Relaxed structures: ScAl6GaN8

In ScAl6GaN8, every N atom was replaced by P or As. Each began in the structure of ScAl6GaN8, and the atoms and the lattice relaxed within its symmetry.

ScAl6GaN8 (P3m1), relaxed in WC (GPAW):
{"group": "P3m1", "cell": {"a": 3.172, "c": 20.417}, "sites": [["Al", "1a", 0, 0, 0.1208], ["Al", "1a", 0, 0, 0.6268], ["Al", "1a", 0, 0, 0.8782], ["Al", "1c", "2/3", "1/3", 0.2418], ["Al", "1c", "2/3", "1/3", 0.506], ["Al", "1c", "2/3", "1/3", 0.9995], ["Ga", "1c", "2/3", "1/3", 0.7531], ["N", "1a", 0, 0, 0.2141], ["N", "1a", 0, 0, 0.4774], ["N", "1a", 0, 0, 0.7201], ["N", "1a", 0, 0, 0.9717], ["N", "1c", "2/3", "1/3", 0.0929], ["N", "1c", "2/3", "1/3", 0.3343], ["N", "1c", "2/3", "1/3", 0.5993], ["N", "1c", "2/3", "1/3", 0.851], ["Sc", "1a", 0, 0, 0.3729]]}

ScAl6GaN8 (P3m1), relaxed in HSE06 (VASP):
{"group": "P3m1", "cell": {"a": 3.157, "c": 20.341}, "sites": [["Al", "1a", 0, 0, 0.1199], ["Al", "1a", 0, 0, 0.6284], ["Al", "1a", 0, 0, 0.8776], ["Al", "1c", "2/3", "1/3", 0.2409], ["Al", "1c", "2/3", "1/3", 0.5076], ["Al", "1c", "2/3", "1/3", 0.9988], ["Ga", "1c", "2/3", "1/3", 0.7532], ["N", "1a", 0, 0, 0.2131], ["N", "1a", 0, 0, 0.4788], ["N", "1a", 0, 0, 0.7218], ["N", "1a", 0, 0, 0.9709], ["N", "1c", "2/3", "1/3", 0.092], ["N", "1c", "2/3", "1/3", 0.3333], ["N", "1c", "2/3", "1/3", 0.6008], ["N", "1c", "2/3", "1/3", 0.85], ["Sc", "1a", 0, 0, 0.373]]}

ScAl6GaP8 (P3m1), relaxed in PBEsol (VASP):
{"group": "P3m1", "cell": {"a": 3.88, "c": 25.779}, "sites": [["Al", "1a", 0, 0, 0.1208], ["Al", "1a", 0, 0, 0.6307], ["Al", "1a", 0, 0, 0.8755], ["Al", "1c", "2/3", "1/3", 0.2435], ["Al", "1c", "2/3", "1/3", 0.5083], ["Al", "1c", "2/3", "1/3", 0.9982], ["Ga", "1c", "2/3", "1/3", 0.7534], ["P", "1a", 0, 0, 0.2132], ["P", "1a", 0, 0, 0.4772], ["P", "1a", 0, 0, 0.7231], ["P", "1a", 0, 0, 0.9679], ["P", "1c", "2/3", "1/3", 0.0905], ["P", "1c", "2/3", "1/3", 0.335], ["P", "1c", "2/3", "1/3", 0.6006], ["P", "1c", "2/3", "1/3", 0.8454], ["Sc", "1a", 0, 0, 0.3769]]}

ScAl6GaP8 (P3m1), relaxed in WC (GPAW):
{"group": "P3m1", "cell": {"a": 3.885, "c": 25.799}, "sites": [["Al", "1a", 0, 0, 0.1211], ["Al", "1a", 0, 0, 0.6301], ["Al", "1a", 0, 0, 0.8759], ["Al", "1c", "2/3", "1/3", 0.2436], ["Al", "1c", "2/3", "1/3", 0.5078], ["Al", "1c", "2/3", "1/3", 0.9985], ["Ga", "1c", "2/3", "1/3", 0.7534], ["P", "1a", 0, 0, 0.2134], ["P", "1a", 0, 0, 0.4767], ["P", "1a", 0, 0, 0.7223], ["P", "1a", 0, 0, 0.9683], ["P", "1c", "2/3", "1/3", 0.0908], ["P", "1c", "2/3", "1/3", 0.3352], ["P", "1c", "2/3", "1/3", 0.6001], ["P", "1c", "2/3", "1/3", 0.846], ["Sc", "1a", 0, 0, 0.3767]]}

ScAl6GaP8 (P3m1), relaxed in HSE06 (VASP):
{"group": "P3m1", "cell": {"a": 3.887, "c": 25.812}, "sites": [["Al", "1a", 0, 0, 0.1206], ["Al", "1a", 0, 0, 0.6307], ["Al", "1a", 0, 0, 0.8758], ["Al", "1c", "2/3", "1/3", 0.243], ["Al", "1c", "2/3", "1/3", 0.5086], ["Al", "1c", "2/3", "1/3", 0.9982], ["Ga", "1c", "2/3", "1/3", 0.7535], ["P", "1a", 0, 0, 0.2129], ["P", "1a", 0, 0, 0.4776], ["P", "1a", 0, 0, 0.723], ["P", "1a", 0, 0, 0.968], ["P", "1c", "2/3", "1/3", 0.0904], ["P", "1c", "2/3", "1/3", 0.3345], ["P", "1c", "2/3", "1/3", 0.6007], ["P", "1c", "2/3", "1/3", 0.8458], ["Sc", "1a", 0, 0, 0.3766]]}

ScAl6GaAs8 (P3m1), relaxed in PBEsol (VASP):
{"group": "P3m1", "cell": {"a": 4.026, "c": 26.765}, "sites": [["Al", "1a", 0, 0, 0.1214], ["Al", "1a", 0, 0, 0.6302], ["Al", "1a", 0, 0, 0.8757], ["Al", "1c", "2/3", "1/3", 0.2442], ["Al", "1c", "2/3", "1/3", 0.5076], ["Al", "1c", "2/3", "1/3", 0.9986], ["As", "1a", 0, 0, 0.2138], ["As", "1a", 0, 0, 0.476], ["As", "1a", 0, 0, 0.7226], ["As", "1a", 0, 0, 0.9681], ["As", "1c", "2/3", "1/3", 0.0909], ["As", "1c", "2/3", "1/3", 0.3357], ["As", "1c", "2/3", "1/3", 0.6], ["As", "1c", "2/3", "1/3", 0.8454], ["Ga", "1c", "2/3", "1/3", 0.7534], ["Sc", "1a", 0, 0, 0.3766]]}

ScAl6GaAs8 (P3m1), relaxed in WC (GPAW):
{"group": "P3m1", "cell": {"a": 4.029, "c": 26.773}, "sites": [["Al", "1a", 0, 0, 0.1216], ["Al", "1a", 0, 0, 0.6298], ["Al", "1a", 0, 0, 0.8759], ["Al", "1c", "2/3", "1/3", 0.2444], ["Al", "1c", "2/3", "1/3", 0.5073], ["Al", "1c", "2/3", "1/3", 0.9988], ["As", "1a", 0, 0, 0.2139], ["As", "1a", 0, 0, 0.4757], ["As", "1a", 0, 0, 0.7222], ["As", "1a", 0, 0, 0.9683], ["As", "1c", "2/3", "1/3", 0.0911], ["As", "1c", "2/3", "1/3", 0.3359], ["As", "1c", "2/3", "1/3", 0.5996], ["As", "1c", "2/3", "1/3", 0.8458], ["Ga", "1c", "2/3", "1/3", 0.7533], ["Sc", "1a", 0, 0, 0.3765]]}

ScAl6GaAs8 (P3m1), relaxed in HSE06 (VASP):
{"group": "P3m1", "cell": {"a": 4.03, "c": 26.774}, "sites": [["Al", "1a", 0, 0, 0.1211], ["Al", "1a", 0, 0, 0.6303], ["Al", "1a", 0, 0, 0.8759], ["Al", "1c", "2/3", "1/3", 0.2437], ["Al", "1c", "2/3", "1/3", 0.508], ["Al", "1c", "2/3", "1/3", 0.9985], ["As", "1a", 0, 0, 0.2134], ["As", "1a", 0, 0, 0.4766], ["As", "1a", 0, 0, 0.7226], ["As", "1a", 0, 0, 0.9682], ["As", "1c", "2/3", "1/3", 0.0908], ["As", "1c", "2/3", "1/3", 0.3351], ["As", "1c", "2/3", "1/3", 0.6002], ["As", "1c", "2/3", "1/3", 0.8458], ["Ga", "1c", "2/3", "1/3", 0.7535], ["Sc", "1a", 0, 0, 0.3765]]}
